Orthorhombic Nb2PtAg3 from first principles

Nb2PtAg3 was built from Nb2PtPd3 (Pmm2) by replacing Pd by Ag.

Structure relaxed by r2SCAN in the program VASP. Also run on that structure: the hybrid HSE06 (VASP). Relaxed separately: PBEsol (Quantum ESPRESSO) and the machine-learned potential PET-OMat-S.

Computing times, on virtual CPUs of a shared Intel Xeon server
Method | k-points | One run
r2SCAN (VASP) | 13×9×4 | not given
r2SCAN (GPAW) | 13×9×4 | 2.6 min on 8 CPUs
PBEsol (Quantum ESPRESSO) | 13×9×4 | not given
OFR2 (VASP) | 13×9×4 | not given
SCAN (VASP) | 13×9×4 | not given
HSE06 (VASP) | 12×8×4 | not given
PET-OMat-S | n/a | under 1 s on 1 CPU
One run is the wall time to compute the 6-atom cell from scratch, at fixed geometry with those k-points, plus any analysis of its bands, orbitals and charges, which differs between methods. HSE06 (VASP) takes its exact exchange from every second k-point along each axis.

HSE06 tends to make a metal's bands too wide and its moments too large, so a GGA is often nearer to measurement. The density of states is a broadened average over interpolated bands, and can be 20% or more from the value at the Fermi level itself.

The crystal is orthorhombic (Pmm2). Its primitive cell in extended XYZ format, in Å:
6
Lattice="0 0 2.8045 -4.2073 0 0 0 -8.5245 0" pbc="T T T"
Nb 0 -0.082 0
Nb -2.104 -4.168 1.402
Ag 0 -2.85 0
Ag 0 -5.688 0
Ag -2.104 -7.052 1.402
Pt -2.104 -1.375 1.402

Method | Formation energy (eV/atom) | Volume per atom (Å³) | Bulk modulus (GPa) | Density of states at E_F (states/eV per atom)
r2SCAN | 0.015 | 16.76 | n/a | 0.44
HSE06 | n/a | n/a | n/a | 0.32
PBEsol | −0.020 | 16.33 | n/a | 0.46
PET-OMat-S | 0.020 | 17.11 | 152 | n/a

It has no band gap in r2SCAN, and the states at the Fermi level are mainly Nb d. It has none in HSE06 either.

At 0 K, PET-OMat-S finds no imaginary vibration in a supercell of 48 atoms.